Computed properties of Sr2Zr2N5 (P4/mmm)

This crystal was derived from Ba2Zr2O5 (P4/mmm) by replacing O by N, then replacing Ba by Sr.

How was it computed?
We optimised the atoms and lattice with plane-wave r2SCAN in VASP, keeping the symmetry. For comparison we relaxed it with PBEsol (VASP) and the machine-learned potential MACE-MPA-0.

Computing times, on virtual CPUs of a shared Intel Xeon server
Method | k-points | One run
r2SCAN (VASP) | 7×7×3 | 2.5 min on 1 CPU
PBEsol (VASP) | 7×7×3 | 63 s on 1 CPU
r2SCAN+rVV10 (VASP) | 7×7×3 | 2.2 min on 2 CPUs
MACE-MPA-0 | n/a | under 1 s on 1 CPU
One run is the wall time to compute the 9-atom cell from scratch, at fixed geometry with those k-points, plus any analysis of its bands, orbitals and charges, which differs between methods.

A machine-learned potential finds that this structure, once disturbed, distorts and gains at least 240 meV per atom. The density of states is a broadened average over interpolated bands, and can be 20% or more from the value at the Fermi level itself.

What does the calculation predict?
Formation energy (eV/atom): r2SCAN gives −1.010, PBEsol gives −0.914, MACE-MPA-0 gives −0.774
Volume per atom (Å³): r2SCAN gives 16.43, PBEsol gives 16.04, MACE-MPA-0 gives 16.61
Bulk modulus (GPa): r2SCAN gives 116, PBEsol gives 117
Density of states at E_F (states/eV per atom): r2SCAN gives 0.51, PBEsol gives 0.56

It has no band gap in r2SCAN, and the states at the Fermi level are mainly N p. Local-orbital LDA in the program SIESTA disagrees on the formation energy, giving −1.402 eV/atom. The hybrid HSE06 in the program VASP has no result, as it failed a test of convergence. The hybrid HSE12s in the program VASP has no result, as it failed a test of convergence.

What is known of its stability?
At 0 K, PBEsol finds no imaginary vibration at the zone centre, though MACE-MPA-0 finds almost no stiffness against one strain.

Where are the atoms?
The crystal is tetragonal (P4/mmm). Its primitive cell in fractional coordinates:
a, b, c = 4.095, 4.095, 8.819 Å; α, β, γ = 90°, 90°, 90°
N 0.5 0.5 0
N 0 0.5 0.2979
N 0 0.5 0.7021
N 0.5 0 0.2979
N 0.5 0 0.7021
Zr 0.5 0.5 0.233
Zr 0.5 0.5 0.767
Sr 0 0 0
Sr 0 0 0.5